Relaxed structures: CsRbHgTe

In CsRbHgTe, a fraction x of the Rb atoms was replaced by K. Every composition used one cell of 16 atoms with 4 of these sites, and the atoms and the lattice relaxed.

Cs4KRb3Hg4Te4 (P222), relaxed in PBEsol (VASP):
{"group": "P222", "cell": {"a": 8.553, "b": 8.643, "c": 8.65}, "sites": [["Cs", "1c", 0, 0.5, 0], ["Cs", "1d", 0, 0, 0.5], ["Cs", "1e", 0.5, 0.5, 0], ["Cs", "1g", 0, 0.5, 0.5], ["Hg", "4u", 0.2706, 0.2454, 0.2577], ["K", "1h", 0.5, 0.5, 0.5], ["Rb", "1a", 0, 0, 0], ["Rb", "1b", 0.5, 0, 0], ["Rb", "1f", 0.5, 0, 0.5], ["Te", "4u", 0.2656, 0.2454, 0.7443]]}

Cs4KRb3Hg4Te4 (P222), relaxed in r2SCAN (VASP):
{"group": "P222", "cell": {"a": 8.747, "b": 8.804, "c": 8.815}, "sites": [["Cs", "1c", 0, 0.5, 0], ["Cs", "1d", 0, 0, 0.5], ["Cs", "1e", 0.5, 0.5, 0], ["Cs", "1g", 0, 0.5, 0.5], ["Hg", "4u", 0.2688, 0.2439, 0.2563], ["K", "1h", 0.5, 0.5, 0.5], ["Rb", "1a", 0, 0, 0], ["Rb", "1b", 0.5, 0, 0], ["Rb", "1f", 0.5, 0, 0.5], ["Te", "4u", 0.2655, 0.2445, 0.7447]]}

Cs2KRbHg2Te2 (P4222), relaxed in PBEsol (VASP):
{"group": "P4_222", "cell": {"a": 8.569, "c": 8.627}, "sites": [["Cs", "2a", 0, 0, 0], ["Cs", "2d", 0, 0.5, 0.5], ["Hg", "4o", 0.262, 0.262, 0.75], ["K", "2c", 0, 0.5, 0], ["Rb", "2b", 0.5, 0.5, 0], ["Te", "4n", 0.2598, 0.2598, 0.25]]}

Cs2KRbHg2Te2 (P4222), relaxed in r2SCAN (VASP):
{"group": "P4_222", "cell": {"a": 8.746, "c": 8.789}, "sites": [["Cs", "2a", 0, 0, 0], ["Cs", "2d", 0, 0.5, 0.5], ["Hg", "4o", 0.2619, 0.2619, 0.75], ["K", "2c", 0, 0.5, 0], ["Rb", "2b", 0.5, 0.5, 0], ["Te", "4n", 0.2603, 0.2603, 0.25]]}

Cs4K3RbHg4Te4 (P222), relaxed in PBEsol (VASP):
{"group": "P222", "cell": {"a": 8.519, "b": 8.53, "c": 8.6}, "sites": [["Cs", "1b", 0.5, 0, 0], ["Cs", "1d", 0, 0, 0.5], ["Cs", "1e", 0.5, 0.5, 0], ["Cs", "1f", 0.5, 0, 0.5], ["Hg", "4u", 0.2297, 0.265, 0.7582], ["K", "1a", 0, 0, 0], ["K", "1c", 0, 0.5, 0], ["K", "1h", 0.5, 0.5, 0.5], ["Rb", "1g", 0, 0.5, 0.5], ["Te", "4u", 0.2334, 0.2628, 0.2436]]}

Cs4K3RbHg4Te4 (P222), relaxed in r2SCAN (VASP):
{"group": "P222", "cell": {"a": 8.696, "b": 8.702, "c": 8.754}, "sites": [["Cs", "1b", 0.5, 0, 0], ["Cs", "1d", 0, 0, 0.5], ["Cs", "1e", 0.5, 0.5, 0], ["Cs", "1f", 0.5, 0, 0.5], ["Hg", "4u", 0.2309, 0.2648, 0.7571], ["K", "1a", 0, 0, 0], ["K", "1c", 0, 0.5, 0], ["K", "1h", 0.5, 0.5, 0.5], ["Rb", "1g", 0, 0.5, 0.5], ["Te", "4u", 0.2332, 0.2633, 0.2437]]}

CsKHgTe (P4222), relaxed in PBEsol (VASP):
{"group": "P4_222", "cell": {"a": 8.471, "c": 8.585}, "sites": [["Cs", "2a", 0, 0, 0], ["Cs", "2d", 0, 0.5, 0.5], ["Hg", "4o", 0.2727, 0.2727, 0.75], ["K", "2b", 0.5, 0.5, 0], ["K", "2c", 0, 0.5, 0], ["Te", "4n", 0.2694, 0.2694, 0.25]]}

CsKHgTe (P4222), relaxed in r2SCAN (VASP):
{"group": "P4_222", "cell": {"a": 8.646, "c": 8.724}, "sites": [["Cs", "2a", 0, 0, 0], ["Cs", "2d", 0, 0.5, 0.5], ["Hg", "4o", 0.2715, 0.2715, 0.75], ["K", "2b", 0.5, 0.5, 0], ["K", "2c", 0, 0.5, 0], ["Te", "4n", 0.2698, 0.2698, 0.25]]}
